Relaxed structures: CoNiCuAl

In CoNiCuAl, every Ni atom was replaced by Ru or Ir. Each began in the structure of CoNiCuAl, and the atoms and the lattice relaxed within its symmetry.

CoRuCuAl (I-4m2), held on the lattice of CoNiCuAl, spin-polarized, relaxed in PBEsol:
{"group": "I-4m2", "cell": {"a": 3.6, "c": 6.918}, "sites": [["Al", "2a", 0, 0, 0], ["Co", "2d", 0, 0.5, 0.75], ["Cu", "2c", 0, 0.5, 0.25], ["Ru", "2b", 0, 0, 0.5]]}
